Computed properties of TiHfGe (P4/nmm)

TiHfGe was derived from TiVGe (P4/nmm) by replacing V by Hf.

We optimised the atoms and lattice with plane-wave r2SCAN in our DFT code, keeping the symmetry. For comparison we relaxed it with PBEsol (our DFT code).

Computing times, on virtual CPUs of a shared AMD EPYC server
Method | k-points | One run
r2SCAN (our DFT code) | 11×11×6 | 63 s on 1 CPU
PBEsol (our DFT code) | 11×11×6 | 40 s on 1 CPU
r2SCAN+rVV10 (VASP) | 11×11×6 | not given
MS0 (VASP) | 11×11×6 | not given
HSE06 (our DFT code) | 9×9×5 | 46 s on 6 CPUs
HSE12 (our DFT code) | 9×9×5 | 42 s on 6 CPUs
PBEsol+DMFT (w2dynamics) | 10×10×6 | not given
One run is the wall time to compute the 6-atom cell from scratch, at fixed geometry with those k-points, plus any analysis of its bands, orbitals and charges, which differs between methods. DMFT's k-points and times are for primitive cells, which can have fewer atoms, and one run covers its bands and all the iterations of its loop.

The plasma energy is the unscreened one, from the bands' slopes on the Fermi surface, which was sampled on a fine grid of its own, and not on the k-mesh. It is not the plasmon's energy, which is shifted by transitions between bands. Among metals that have been measured, Drude fits to optical data mostly come within 10% of such values for simple and noble metals. They are up to about 40% lower for transition metals and their compounds, and lower still for strongly correlated ones. The mean over directions is a root mean square, and can be far from the value in any one direction: here the values in the basal plane and along c differ by a factor of up to 2.1. Spin-orbit coupling can matter with Hf: in tests on metals with 5d elements, it lowered the plasma energy by 5% typically and 17% at most. The product ρλ of resistivity and mean free path follows from the Fermi surface alone, which was sampled on a fine grid of its own, and not on the k-mesh. It assumes one mean free path λ for all electrons, and gives neither ρ nor λ by itself. The smaller it is, the less resistivity a thin film's or wire's surfaces add. As a guide to real films it is rough: among metals that have been measured, fits to resistivity against thickness match it for some, and are larger for most, at times tenfold. The mean over directions is a harmonic one, and can be far from the value in any one direction: here the values in the basal plane and along c differ by a factor of up to 3.6. Spin-orbit coupling can matter with Hf: in tests on W and Pt, it raised ρλ by 10 to 25%.

Property | Method and value
Formation energy (eV/atom) | r2SCAN gives −0.437, PBEsol gives −0.453
Volume per atom (Å³) | r2SCAN gives 18.27, PBEsol gives 17.78
Drude plasma energy (mean over directions), in eV | r2SCAN gives 3.78, PBEsol gives 3.73
Resistivity times mean free path, ρλ (mean over directions), in 10⁻¹⁶ Ω m² | r2SCAN gives 14.2, PBEsol gives 14.5

It has no band gap in r2SCAN, and the states at the Fermi level are mainly Ti d and Hf d. It has none in HSE06 or HSE12 either. Dynamical mean-field theory (PBEsol+DMFT in w2dynamics; U = 3.7 eV and J = 0.57 eV on Ti d) describes the paramagnet at 600 K. Such results depend on U and J. The paramagnet is a Fermi liquid. It has a mass enhancement of 1.2 and no large unscreened d moment.

At 0 K, PBEsol in the program VASP finds no imaginary vibration at the zone centre, though the machine-learned potential PET-OMat-S finds almost no stiffness against one strain.

The crystal is tetragonal (P4/nmm). Its primitive cell in JSON:
{"lattice_angstrom": [[3.8816, 0.0, 0.0], [0.0, 3.8816, 0.0], [0.0, 0.0, 7.2763]], "species": ["Ti", "Ti", "Hf", "Hf", "Ge", "Ge"], "fractional": [[0.5, 0.0, 0.3537], [0.0, 0.5, 0.6463], [0.0, 0.0, 0.0], [0.5, 0.5, 0.0], [0.5, 0.0, 0.7124], [0.0, 0.5, 0.2876]]}